Relaxed structures: CaMnSi2O6

A uniaxial stress strained CaMnSi2O6 along [11-20]. Positive strain is tensile. The atoms and the rest of the lattice relaxed, so that the only stress is the imposed one.

CaMnSi2O6 (R-3), spin-polarized, relaxed in LC-ωPBE:
{"group": "R-3", "cell": {"a": 5.257, "c": 15.94}, "sites": [["Ca", "3a", 0, 0, 0], ["Mn", "3b", 0, 0, 0.5], ["O", "18f", 0.0101, 0.303, 0.2449], ["Si", "6c", 0, 0, 0.2412]]}

CaMnSi2O6 (R-3), -1% uniaxial strain along [11-20], spin-polarized, relaxed in HSE06:
{"group": "P-1", "cell": {"a": 5.208, "b": 5.265, "c": 6.139, "alpha": 64.72, "beta": 89.77, "gamma": 60.37}, "sites": [["Ca", "1a", 0, 0, 0], ["Mn", "1f", 0.5, 0, 0.5], ["O", "2i", 0.0611, 0.4795, 0.2654], ["O", "2i", 0.2566, 0.8025, 0.735], ["O", "2i", 0.4612, 0.7926, 0.2654], ["Si", "2i", 0.2419, 0.5172, 0.7238]]}

CaMnSi2O6 (R-3), -1% uniaxial strain along [11-20], spin-polarized, relaxed in PBEsol:
{"group": "P-1", "cell": {"a": 5.178, "b": 5.237, "c": 6.054, "alpha": 115.16, "beta": 90.32, "gamma": 119.63}, "sites": [["Ca", "1a", 0, 0, 0], ["Mn", "1f", 0.5, 0, 0.5], ["O", "2i", 0.0639, 0.8091, 0.2683], ["O", "2i", 0.2515, 0.7945, 0.731], ["O", "2i", 0.4555, 0.5217, 0.2691], ["Si", "2i", 0.2382, 0.4777, 0.7154]]}

CaMnSi2O6 (R-3), -1% uniaxial strain along [11-20], spin-polarized, relaxed in r2SCAN:
{"group": "P-1", "cell": {"a": 5.2, "b": 5.257, "c": 6.098, "alpha": 115.17, "beta": 90.23, "gamma": 119.63}, "sites": [["Ca", "1a", 0, 0, 0], ["Mn", "1f", 0.5, 0, 0.5], ["O", "2i", 0.0606, 0.8026, 0.2644], ["O", "2i", 0.2557, 0.7949, 0.7352], ["O", "2i", 0.4585, 0.5216, 0.2647], ["Si", "2i", 0.2418, 0.4842, 0.7259]]}

CaMnSi2O6 (R-3), -1% uniaxial strain along [11-20], spin-polarized, relaxed in r2SCAN+rVV10:
{"group": "P-1", "cell": {"a": 5.189, "b": 5.247, "c": 6.052, "alpha": 64.44, "beta": 89.78, "gamma": 60.36}, "sites": [["Ca", "1a", 0, 0, 0], ["Mn", "1f", 0.5, 0, 0.5], ["O", "2i", 0.0638, 0.4785, 0.2644], ["O", "2i", 0.2582, 0.8029, 0.736], ["O", "2i", 0.4602, 0.7958, 0.2644], ["Si", "2i", 0.2425, 0.5154, 0.7266]]}

CaMnSi2O6 (R-3), -2% uniaxial strain along [11-20], spin-polarized, relaxed in HSE06:
{"group": "P-1", "cell": {"a": 5.155, "b": 5.27, "c": 6.134, "alpha": 64.84, "beta": 89.58, "gamma": 60.74}, "sites": [["Ca", "1a", 0, 0, 0], ["Mn", "1f", 0.5, 0, 0.5], ["O", "2i", 0.0637, 0.4796, 0.266], ["O", "2i", 0.2571, 0.8021, 0.7348], ["O", "2i", 0.4608, 0.7912, 0.266], ["Si", "2i", 0.242, 0.5176, 0.7227]]}

CaMnSi2O6 (R-3), -2% uniaxial strain along [11-20], spin-polarized, relaxed in PBEsol:
{"group": "P-1", "cell": {"a": 5.125, "b": 5.243, "c": 6.05, "alpha": 114.77, "beta": 90.64, "gamma": 119.25}, "sites": [["Ca", "1a", 0, 0, 0], ["Mn", "1f", 0.5, 0, 0.5], ["O", "2i", 0.0636, 0.8084, 0.2685], ["O", "2i", 0.2488, 0.7929, 0.7297], ["O", "2i", 0.4528, 0.5213, 0.2703], ["Si", "2i", 0.2371, 0.4768, 0.7129]]}

CaMnSi2O6 (R-3), -2% uniaxial strain along [11-20], spin-polarized, relaxed in r2SCAN:
{"group": "P-1", "cell": {"a": 5.147, "b": 5.263, "c": 6.094, "alpha": 114.84, "beta": 90.46, "gamma": 119.27}, "sites": [["Ca", "1a", 0, 0, 0], ["Mn", "1f", 0.5, 0, 0.5], ["O", "2i", 0.0604, 0.8021, 0.2646], ["O", "2i", 0.2542, 0.7935, 0.7347], ["O", "2i", 0.4556, 0.5215, 0.2652], ["Si", "2i", 0.2415, 0.4838, 0.725]]}

CaMnSi2O6 (R-3), -2% uniaxial strain along [11-20], spin-polarized, relaxed in r2SCAN+rVV10:
{"group": "P-1", "cell": {"a": 5.136, "b": 5.253, "c": 6.048, "alpha": 114.99, "beta": 90.44, "gamma": 119.27}, "sites": [["Ca", "1a", 0, 0, 0], ["Mn", "1f", 0.5, 0, 0.5], ["O", "2i", 0.0608, 0.8023, 0.2641], ["O", "2i", 0.2546, 0.7945, 0.735], ["O", "2i", 0.4547, 0.5213, 0.2649], ["Si", "2i", 0.2418, 0.4842, 0.7256]]}

CaMnSi2O6 (R-3), -3% uniaxial strain along [11-20], spin-polarized, relaxed in HSE06:
{"group": "P-1", "cell": {"a": 5.103, "b": 5.277, "c": 6.132, "alpha": 114.38, "beta": 90.7, "gamma": 118.9}, "sites": [["Ca", "1a", 0, 0, 0], ["Mn", "1f", 0.5, 0, 0.5], ["O", "2i", 0.0587, 0.8014, 0.2653], ["O", "2i", 0.2503, 0.7899, 0.7333], ["O", "2i", 0.4538, 0.5201, 0.2667], ["Si", "2i", 0.2399, 0.482, 0.7215]]}

CaMnSi2O6 (R-3), -3% uniaxial strain along [11-20], spin-polarized, relaxed in PBEsol:
{"group": "P-1", "cell": {"a": 5.073, "b": 5.247, "c": 6.05, "alpha": 114.37, "beta": 91.11, "gamma": 118.81}, "sites": [["Ca", "1a", 0, 0, 0], ["Mn", "1f", 0.5, 0, 0.5], ["O", "2i", 0.0627, 0.8078, 0.2689], ["O", "2i", 0.2451, 0.7908, 0.7276], ["O", "2i", 0.4504, 0.5208, 0.2721], ["Si", "2i", 0.2353, 0.4752, 0.7089]]}

CaMnSi2O6 (R-3), -3% uniaxial strain along [11-20], spin-polarized, relaxed in r2SCAN:
{"group": "P-1", "cell": {"a": 5.095, "b": 5.27, "c": 6.092, "alpha": 114.52, "beta": 90.69, "gamma": 118.9}, "sites": [["Ca", "1a", 0, 0, 0], ["Mn", "1f", 0.5, 0, 0.5], ["O", "2i", 0.06, 0.8016, 0.2646], ["O", "2i", 0.2528, 0.7922, 0.7341], ["O", "2i", 0.4525, 0.5213, 0.2657], ["Si", "2i", 0.2412, 0.4834, 0.724]]}

CaMnSi2O6 (R-3), -3% uniaxial strain along [11-20], spin-polarized, relaxed in r2SCAN+rVV10:
{"group": "P-1", "cell": {"a": 5.084, "b": 5.26, "c": 6.046, "alpha": 64.64, "beta": 89.35, "gamma": 61.1}, "sites": [["Ca", "1a", 0, 0, 0], ["Mn", "1f", 0.5, 0, 0.5], ["O", "2i", 0.0697, 0.4789, 0.2654], ["O", "2i", 0.2585, 0.8018, 0.7358], ["O", "2i", 0.4601, 0.7931, 0.2656], ["Si", "2i", 0.2422, 0.5163, 0.7245]]}

CaMnSi2O6 (R-3), -3% uniaxial strain along [11-20], spin-polarized, relaxed in LC-ωPBE:
{"group": "P-1", "cell": {"a": 5.099, "b": 5.275, "c": 6.106, "alpha": 64.82, "beta": 89.29, "gamma": 61.1}, "sites": [["Ca", "1a", 0, 0, 0], ["Mn", "1f", 0.5, 0, 0.5], ["O", "2i", 0.0659, 0.4802, 0.2675], ["O", "2i", 0.2562, 0.8016, 0.734], ["O", "2i", 0.4608, 0.7886, 0.2674], ["Si", "2i", 0.2415, 0.519, 0.7197]]}

CaMnSi2O6 (R-3), -3% uniaxial strain along [11-20], other dimensions held, spin-polarized, relaxed in HSE06:
{"group": "P-1", "cell": {"a": 5.103, "b": 5.221, "c": 6.111, "alpha": 65.11, "beta": 65.32, "gamma": 60.75}, "sites": [["Ca", "1a", 0, 0, 0], ["Mn", "1h", 0.5, 0.5, 0.5], ["O", "2i", 0.0656, 0.747, 0.7333], ["O", "2i", 0.2556, 0.5404, 0.2647], ["O", "2i", 0.4589, 0.0597, 0.7328], ["Si", "2i", 0.2413, 0.2402, 0.2792]]}

CaMnSi2O6 (R-3), -3% uniaxial strain along [11-20], other dimensions held, spin-polarized, relaxed in PBEsol:
{"group": "P-1", "cell": {"a": 5.073, "b": 5.191, "c": 6.027, "alpha": 64.9, "beta": 65.11, "gamma": 60.75}, "sites": [["Ca", "1a", 0, 0, 0], ["Mn", "1h", 0.5, 0.5, 0.5], ["O", "2i", 0.0698, 0.7524, 0.7276], ["O", "2i", 0.2522, 0.544, 0.2688], ["O", "2i", 0.4539, 0.0659, 0.727], ["Si", "2i", 0.2378, 0.2349, 0.2927]]}

CaMnSi2O6 (R-3), -3% uniaxial strain along [11-20], other dimensions held, spin-polarized, relaxed in r2SCAN:
{"group": "P-1", "cell": {"a": 5.095, "b": 5.213, "c": 6.067, "alpha": 64.96, "beta": 65.17, "gamma": 60.75}, "sites": [["Ca", "1a", 0, 0, 0], ["Mn", "1h", 0.5, 0.5, 0.5], ["O", "2i", 0.0677, 0.7445, 0.7345], ["O", "2i", 0.2573, 0.5413, 0.2636], ["O", "2i", 0.459, 0.0613, 0.7336], ["Si", "2i", 0.242, 0.2415, 0.276]]}

CaMnSi2O6 (R-3), -3% uniaxial strain along [11-20], other dimensions held, spin-polarized, relaxed in r2SCAN+rVV10:
{"group": "P-1", "cell": {"a": 5.084, "b": 5.202, "c": 6.022, "alpha": 64.82, "beta": 65.03, "gamma": 60.75}, "sites": [["Ca", "1a", 0, 0, 0], ["Mn", "1h", 0.5, 0.5, 0.5], ["O", "2i", 0.0683, 0.7442, 0.7349], ["O", "2i", 0.2575, 0.5422, 0.263], ["O", "2i", 0.4584, 0.062, 0.7337], ["Si", "2i", 0.2422, 0.2417, 0.2754]]}
